Trigonal RbTlI2 from first principles

The starting structure is a calculated one from the Alexandria database (agm005118138).

How was it computed?
We optimised the atoms and lattice with plane-wave HSE06 in our DFT code, keeping the symmetry. We then ran r2SCAN+SOC (our DFT code) on the result. For comparison we relaxed it with r2SCAN (our DFT code).

Computing times, on virtual CPUs of a shared AMD EPYC server
Method | k-points | One run
HSE06 (our DFT code) | 7×7×7 | 56 s on 6 CPUs
HSE06 (VASP) | 3×3×3 | not given
r2SCAN (our DFT code) | 7×7×7 | 52 s on 1 CPU
r2SCAN+SOC (our DFT code) | 7×7×7 | 1.9 min on 2 CPUs
TASK (VASP) | 7×7×7 | not given
HISS (our DFT code) | 4×4×4 | 45 s on 2 CPUs
One run is the wall time to compute the 4-atom cell from scratch, at fixed geometry with those k-points, plus any analysis of its bands, orbitals and charges, which differs between methods. Semilocal runs correct the energies, forces and stresses of HSE06 (VASP) for a coarse k-mesh, and a single run's time leaves them out.

The formation energy's elemental references include the I2 molecule.

Where are the atoms?
data_RbTlI2
_symmetry_space_group_name_H-M 'R3m'
_symmetry_Int_Tables_number 160
_cell_length_a 5.04
_cell_length_b 5.04
_cell_length_c 26.366
_cell_angle_alpha 90
_cell_angle_beta 90
_cell_angle_gamma 120
loop_
_atom_site_label
_atom_site_fract_x
_atom_site_fract_y
_atom_site_fract_z
Rb1 0 0 0
I1 0 0 0.5799
I2 0 0 0.755
Tl1 0 0 0.168

Rb has 6 I at 3.70 to 3.73 Å; Tl has 6 I at 3.57 to 3.59 Å.

What is known of its stability?
At 0 K, PBEsol in our DFT code finds no imaginary vibration at the zone centre.

What does the calculation predict?
Band gap (eV): HSE06 gives 3.68, r2SCAN gives 3.33, r2SCAN+SOC gives 2.98
Formation energy (eV/atom): HSE06 gives −1.237, r2SCAN gives −1.338
Volume per atom (Å³): HSE06 gives 48.33, r2SCAN gives 47.32
Harmonic-mean electron mass (m_e): r2SCAN gives 0.386, r2SCAN+SOC gives 0.459
Harmonic-mean hole mass (m_e): r2SCAN gives 1.75, r2SCAN+SOC gives 1.87

In HSE06 the gap is nearly direct. TASK in the program VASP disagrees on the band gap, giving 4.94 eV.